Relaxed structures: ScAlO3

In ScAlO3, every Al atom was replaced by Ga or In. Each began in the structure of ScAlO3, and the atoms and the lattice relaxed within its symmetry.

ScGaO3 (I4/mcm), held on the lattice of ScAlO3, relaxed in PBEsol (VASP):
{"group": "I4/mcm", "cell": {"a": 5.104, "c": 7.165}, "sites": [["Ga", "4c", 0, 0, 0], ["O", "4a", 0, 0, 0.25], ["O", "8h", 0.1639, 0.3361, 0], ["Sc", "4b", 0, 0.5, 0.25]]}
